Relaxed structures: Ga3AlP4

Hydrostatic pressure was applied to Ga3AlP4. The atoms and the lattice relaxed at each pressure.

Ga3AlP4 (R3m), at 1.5 GPa, relaxed in PBE (VASP):
{"group": "R3m", "cell": {"a": 3.869, "c": 75.786}, "sites": [["Al", "3a", 0, 0, 0.5], ["Al", "3a", 0, 0, 0.875], ["Ga", "3a", 0, 0, 0.125], ["Ga", "3a", 0, 0, 0.25], ["Ga", "3a", 0, 0, 0.375], ["Ga", "3a", 0, 0, 0.625], ["Ga", "3a", 0, 0, 0.75], ["Ga", "3a", 0, 0, 0], ["P", "3a", 0, 0, 0.0312], ["P", "3a", 0, 0, 0.1563], ["P", "3a", 0, 0, 0.2813], ["P", "3a", 0, 0, 0.4062], ["P", "3a", 0, 0, 0.5313], ["P", "3a", 0, 0, 0.6562], ["P", "3a", 0, 0, 0.7812], ["P", "3a", 0, 0, 0.9062]]}

Ga3AlP4 (R3m), at 3 GPa, relaxed in PBE (VASP):
{"group": "R3m", "cell": {"a": 3.847, "c": 75.357}, "sites": [["Al", "3a", 0, 0, 0.5], ["Al", "3a", 0, 0, 0.875], ["Ga", "3a", 0, 0, 0.125], ["Ga", "3a", 0, 0, 0.25], ["Ga", "3a", 0, 0, 0.375], ["Ga", "3a", 0, 0, 0.625], ["Ga", "3a", 0, 0, 0.75], ["Ga", "3a", 0, 0, 0], ["P", "3a", 0, 0, 0.0312], ["P", "3a", 0, 0, 0.1563], ["P", "3a", 0, 0, 0.2813], ["P", "3a", 0, 0, 0.4062], ["P", "3a", 0, 0, 0.5313], ["P", "3a", 0, 0, 0.6563], ["P", "3a", 0, 0, 0.7812], ["P", "3a", 0, 0, 0.9062]]}

Ga3AlP4 (R3m), at 4.5 GPa, relaxed in PBE (VASP):
{"group": "R3m", "cell": {"a": 3.827, "c": 74.958}, "sites": [["Al", "3a", 0, 0, 0.125], ["Al", "3a", 0, 0, 0.5], ["Ga", "3a", 0, 0, 0], ["Ga", "3a", 0, 0, 0.25], ["Ga", "3a", 0, 0, 0.375], ["Ga", "3a", 0, 0, 0.625], ["Ga", "3a", 0, 0, 0.7499], ["Ga", "3a", 0, 0, 0.875], ["P", "3a", 0, 0, 0.0937], ["P", "3a", 0, 0, 0.2188], ["P", "3a", 0, 0, 0.3437], ["P", "3a", 0, 0, 0.4687], ["P", "3a", 0, 0, 0.5938], ["P", "3a", 0, 0, 0.7187], ["P", "3a", 0, 0, 0.8437], ["P", "3a", 0, 0, 0.9688]]}

Ga3AlP4 (R3m), at 6 GPa, relaxed in PBE (VASP):
{"group": "R3m", "cell": {"a": 3.808, "c": 74.583}, "sites": [["Al", "3a", 0, 0, 0.125], ["Al", "3a", 0, 0, 0.5], ["Ga", "3a", 0, 0, 0], ["Ga", "3a", 0, 0, 0.25], ["Ga", "3a", 0, 0, 0.375], ["Ga", "3a", 0, 0, 0.625], ["Ga", "3a", 0, 0, 0.7499], ["Ga", "3a", 0, 0, 0.8751], ["P", "3a", 0, 0, 0.0937], ["P", "3a", 0, 0, 0.2188], ["P", "3a", 0, 0, 0.3437], ["P", "3a", 0, 0, 0.4687], ["P", "3a", 0, 0, 0.5938], ["P", "3a", 0, 0, 0.7187], ["P", "3a", 0, 0, 0.8437], ["P", "3a", 0, 0, 0.9688]]}
